Relaxed structures: NiZrF6

In NiZrF6, every Zr atom was replaced by Ti or Hf. Each began in the structure of NiZrF6, and the atoms and the lattice relaxed within its symmetry.

NiTiF6 (Fm-3m), spin-polarized, relaxed in PBE (VASP):
{"group": "Fm-3m", "cell": {"a": 7.781}, "sites": [["F", "24e", 0, 0, 0.2427], ["Ni", "4b", 0, 0, 0.5], ["Ti", "4a", 0, 0, 0]]}

NiTiF6 (Fm-3m), held on the lattice of NiZrF6, spin-polarized, relaxed in PBE (VASP):
{"group": "Fm-3m", "cell": {"a": 8.073}, "sites": [["F", "24e", 0, 0, 0.2384], ["Ni", "4b", 0, 0, 0.5], ["Ti", "4a", 0, 0, 0]]}
